Relaxed structures: Sn2AlTaO6

In Sn2AlTaO6, every Sn atom was replaced by Ge or Pb. Each began in the structure of Sn2AlTaO6, and the atoms and the lattice relaxed within its symmetry.

Sn2AlTaO6 (P4/mmm), unstable to distortion according to a learned potential, relaxed in PBEsol (VASP):
{"group": "P4/mmm", "cell": {"a": 3.923, "c": 7.773}, "sites": [["Al", "1d", 0.5, 0.5, 0.5], ["O", "2e", 0, 0.5, 0.5], ["O", "2f", 0, 0.5, 0], ["O", "2h", 0.5, 0.5, 0.256], ["Sn", "2g", 0, 0, 0.288], ["Ta", "1c", 0.5, 0.5, 0]]}

Ge2AlTaO6 (P4/mmm), held on the lattice of Sn2AlTaO6, relaxed in PBEsol (VASP):
{"group": "P4/mmm", "cell": {"a": 3.923, "c": 7.773}, "sites": [["Al", "1d", 0.5, 0.5, 0.5], ["Ge", "2g", 0, 0, 0.3025], ["O", "2e", 0, 0.5, 0.5], ["O", "2f", 0, 0.5, 0], ["O", "2h", 0.5, 0.5, 0.2583], ["Ta", "1c", 0.5, 0.5, 0]]}
